Relaxed structures: Sc6PtP2Se3

One point defect at a time was put into Sc6PtP2Se3: Pt-on-P antisite; Se vacancy (site 2 of 2). The perfect cell has 36 atoms. Its lattice was held, and the atoms relaxed.

Sc6PtP2Se3 (P-1), relaxed in r2SCAN:
{"group": "P-1", "cell": {"a": 3.789, "b": 7.738, "c": 8.614, "alpha": 103.31, "beta": 102.7, "gamma": 90.0}, "sites": [["P", "2i", 0.3328, 0.6644, 0.6653], ["Pt", "1a", 0, 0, 0], ["Sc", "2i", 0.1654, 0.0986, 0.3315], ["Sc", "2i", 0.1726, 0.5713, 0.3454], ["Sc", "2i", 0.4948, 0.7581, 0.9895], ["Se", "1c", 0, 0.5, 0], ["Se", "2i", 0.3328, 0.168, 0.6649]]}

Sc6PtP2Se3 (P-1), relaxed in PBEsol:
{"group": "P-1", "cell": {"a": 3.744, "b": 7.649, "c": 8.498, "alpha": 76.75, "beta": 77.27, "gamma": 90.0}, "sites": [["P", "2i", 0.3328, 0.6648, 0.3343], ["Pt", "1a", 0, 0, 0], ["Sc", "2i", 0.1676, 0.0994, 0.6653], ["Sc", "2i", 0.1724, 0.5724, 0.6552], ["Sc", "2i", 0.4945, 0.7543, 0.0104], ["Se", "1c", 0, 0.5, 0], ["Se", "2i", 0.3331, 0.1675, 0.3332]]}

Sc6PtP2Se3 (P-1), relaxed in r2SCAN+D3(BJ):
{"group": "P-1", "cell": {"a": 3.765, "b": 7.689, "c": 8.556, "alpha": 76.68, "beta": 77.29, "gamma": 90.0}, "sites": [["P", "2i", 0.3326, 0.6647, 0.3345], ["Pt", "1a", 0, 0, 0], ["Sc", "2i", 0.1665, 0.0983, 0.6677], ["Sc", "2i", 0.1726, 0.5716, 0.655], ["Sc", "2i", 0.4948, 0.757, 0.0101], ["Se", "1c", 0, 0.5, 0], ["Se", "2i", 0.3324, 0.168, 0.3346]]}

A neutral Pt-on-P antisite in Sc6PtP2Se3 (P-1), 36-atom cell, relaxed in r2SCAN:
36
Lattice="-1.8229 3.7888 7.5199 -8.4029 5.6832 0.0036 -8.4029 -5.6832 0.0036" pbc="T T T"
Sc -5.942 -1.932 0.722
Sc -14.326 0.033 0.731
Sc -5.78 1.897 0.763
Se -11.563 0.026 1.3
Se -3.153 1.911 1.344
Se -11.575 3.744 1.319
Sc -8.743 -0.125 1.645
Sc -8.741 3.94 1.665
Sc -8.764 -3.856 1.948
P -6.214 -0.017 2.503
P -6.207 3.83 2.521
P -14.592 1.872 2.57
Sc -3.685 0.002 3.239
Sc -12.084 -1.856 3.317
Sc -12.071 1.843 3.348
Se -9.248 1.971 3.556
Se -9.267 -1.932 3.686
Se -9.294 5.652 3.843
Sc -6.539 1.909 4.262
Sc -14.937 3.788 4.297
Sc -6.428 5.676 4.381
P -4.054 1.883 5.018
P -12.443 3.804 5.025
Pt -12.144 -0.012 5.325
Sc -9.486 0.069 5.355
Sc -9.919 3.663 5.752
Sc -9.929 7.681 5.763
Se -7.01 0.01 6.244
Se -15.574 1.91 6.285
Se -7.17 3.763 6.274
Sc -12.814 5.686 6.8
Sc -12.932 1.983 6.876
Sc -4.532 3.689 6.886
Pt -10.346 -1.539 7.325
Pt -10.338 1.546 7.368
Pt -10.207 5.687 7.509

A neutral Pt-on-P antisite in Sc6PtP2Se3 (P-1), 36-atom cell, relaxed in PBEsol:
36
Lattice="-1.7961 3.7438 7.4348 -8.2892 5.6157 0.0011 -8.2892 -5.6157 0.0011" pbc="T T T"
Sc -5.842 -1.906 0.721
Sc -14.108 0.032 0.721
Sc -5.668 1.87 0.759
Se -11.401 0.034 1.291
Se -3.083 1.891 1.318
Se -11.415 3.688 1.31
Sc -8.628 -0.137 1.644
Sc -8.629 3.918 1.648
Sc -8.647 -3.825 1.95
P -6.131 -0.017 2.475
P -14.399 1.85 2.538
P -6.13 3.783 2.485
Sc -3.628 0.006 3.196
Sc -11.925 -1.844 3.259
Sc -11.912 1.828 3.297
Se -9.122 1.961 3.485
Se -9.151 -1.91 3.641
Se -9.165 5.574 3.814
Sc -6.452 1.887 4.22
Sc -14.745 3.741 4.253
Sc -6.364 5.607 4.323
P -3.992 1.864 4.965
P -12.273 3.761 4.968
Pt -11.959 -0.012 5.294
Sc -9.317 0.086 5.263
Sc -9.78 3.6 5.661
Sc -9.784 7.595 5.666
Se -6.903 0.013 6.184
Se -15.381 1.883 6.211
Se -7.091 3.719 6.203
Sc -12.635 5.62 6.724
Sc -12.79 1.983 6.795
Sc -4.502 3.625 6.817
Pt -10.218 -1.498 7.218
Pt -10.218 1.501 7.275
Pt -10.047 5.617 7.425

A neutral Pt-on-P antisite in Sc6PtP2Se3 (P-1), 36-atom cell, relaxed in r2SCAN+D3(BJ):
36
Lattice="-1.8119 3.7648 7.4726 -8.3459 5.6472 0.0051 -8.3459 -5.6472 0.0051" pbc="T T T"
Sc -5.895 -1.918 0.719
Sc -14.222 0.033 0.726
Sc -5.732 1.884 0.758
Se -11.483 0.028 1.298
Se -3.125 1.899 1.334
Se -11.495 3.718 1.316
Sc -8.687 -0.126 1.643
Sc -8.685 3.922 1.658
Sc -8.709 -3.835 1.942
P -6.173 -0.016 2.489
P -6.167 3.805 2.504
P -14.496 1.861 2.556
Sc -3.657 0.002 3.219
Sc -12.001 -1.847 3.293
Sc -11.989 1.834 3.326
Se -9.186 1.962 3.527
Se -9.208 -1.921 3.664
Se -9.231 5.613 3.824
Sc -6.498 1.897 4.24
Sc -14.841 3.763 4.277
Sc -6.392 5.64 4.355
P -4.025 1.871 4.989
P -12.359 3.78 4.998
Pt -12.062 -0.011 5.298
Sc -9.414 0.072 5.315
Sc -9.849 3.636 5.707
Sc -9.857 7.631 5.718
Se -6.962 0.011 6.211
Se -15.475 1.897 6.248
Se -7.128 3.74 6.235
Sc -12.855 1.975 6.839
Sc -4.512 3.662 6.848
Sc -12.729 5.65 6.765
Pt -10.279 -1.528 7.275
Pt -10.272 1.534 7.322
Pt -10.135 5.65 7.463

A neutral Se vacancy (site 2 of 2) in Sc6PtP2Se3 (P-1), 36-atom cell, relaxed in r2SCAN:
35
Lattice="-1.8229 3.7888 7.5199 -8.4029 5.6832 0.0036 -8.4029 -5.6832 0.0036" pbc="T T T"
Pt -8.421 -1.796 0.015
Pt -8.429 1.786 0.031
Sc -5.814 -1.896 0.736
Sc -14.194 -0.004 0.745
Sc -5.813 1.899 0.747
Se -3.124 1.932 1.258
Se -11.526 3.761 1.253
Sc -8.749 -3.757 1.793
Sc -8.74 3.772 1.779
Sc -8.777 -0.02 1.92
P -6.212 -0.003 2.531
P -14.594 1.893 2.518
P -6.186 3.793 2.524
Sc -3.688 0.003 3.204
Sc -12.08 1.91 3.228
Sc -12.075 -1.913 3.253
Se -9.307 5.697 3.728
Se -9.329 -1.905 3.806
Se -9.326 1.892 3.752
Sc -6.544 1.887 4.305
Sc -14.942 3.789 4.305
Sc -6.528 5.689 4.291
P -12.422 0.007 4.996
P -4.024 1.893 4.999
P -12.431 3.785 4.98
Sc -9.869 3.806 5.622
Sc -9.886 0.034 5.741
Sc -9.881 7.526 5.758
Se -7.115 3.794 6.25
Se -7.094 -0.011 6.274
Se -15.494 1.899 6.275
Sc -12.8 1.896 6.775
Sc -4.458 3.794 6.784
Sc -12.806 5.68 6.77
Pt -10.219 -1.888 7.517

A neutral Se vacancy (site 2 of 2) in Sc6PtP2Se3 (P-1), 36-atom cell, relaxed in PBEsol:
35
Lattice="-1.7961 3.7438 7.4348 -8.2892 5.6157 0.0011 -8.2892 -5.6157 0.0011" pbc="T T T"
Pt -8.318 1.635 0.049
Sc -5.727 -1.867 0.724
Sc -13.979 -0.006 0.738
Sc -5.727 1.874 0.739
Se -3.069 1.914 1.234
Se -11.358 3.716 1.225
Sc -8.628 -3.654 1.748
Sc -8.625 3.692 1.754
Sc -8.694 -0.059 2.022
P -6.142 -0.005 2.506
P -14.402 1.876 2.477
P -6.105 3.745 2.49
Sc -3.635 0.004 3.148
Sc -11.903 -1.9 3.217
Sc -11.91 1.892 3.18
Se -9.171 5.662 3.617
Se -9.195 1.871 3.712
Se -9.204 -1.918 3.829
Sc -6.447 5.625 4.243
Sc -6.462 1.863 4.268
Sc -14.738 3.741 4.271
P -12.246 0.006 4.938
P -3.961 1.865 4.949
P -12.25 3.742 4.916
Sc -9.698 3.803 5.428
Sc -9.749 0.069 5.686
Sc -9.745 7.379 5.702
Se -7.008 -0.009 6.211
Se -15.297 1.87 6.206
Se -7.034 3.755 6.172
Sc -12.629 1.87 6.689
Sc -4.426 3.75 6.704
Sc -12.628 5.611 6.688
Pt -10.105 2.105 7.427
Pt -18.363 3.745 7.431

A neutral Se vacancy (site 2 of 2) in Sc6PtP2Se3 (P-1), 36-atom cell, relaxed in r2SCAN+D3(BJ):
35
Lattice="-1.8119 3.7648 7.4726 -8.3459 5.6472 0.0051 -8.3459 -5.6472 0.0051" pbc="T T T"
Pt -8.364 -1.773 0.015
Pt -8.373 1.762 0.036
Sc -5.769 -1.884 0.728
Sc -14.072 -0.004 0.744
Sc -5.768 1.887 0.74
Se -11.444 3.738 1.245
Se -3.099 1.92 1.25
Sc -8.694 -3.728 1.789
Sc -8.685 3.746 1.776
Sc -8.744 -0.026 1.921
P -6.18 -0.003 2.511
P -14.497 1.881 2.501
P -6.145 3.769 2.507
Sc -11.989 -1.895 3.231
Sc -3.664 0.003 3.179
Sc -11.994 1.89 3.201
Se -9.263 1.881 3.73
Se -9.244 5.664 3.7
Se -9.268 -1.898 3.793
Sc -6.505 1.875 4.28
Sc -14.844 3.765 4.282
Sc -6.489 5.654 4.267
P -12.345 3.759 4.949
P -12.336 0.01 4.973
P -3.996 1.879 4.971
Sc -9.795 3.786 5.573
Sc -9.813 0.038 5.701
Sc -9.811 7.473 5.719
Se -7.051 -0.011 6.234
Se -15.394 1.887 6.237
Se -7.071 3.771 6.211
Sc -12.723 1.894 6.745
Sc -4.432 3.77 6.745
Sc -12.728 5.635 6.737
Pt -10.142 -1.875 7.474
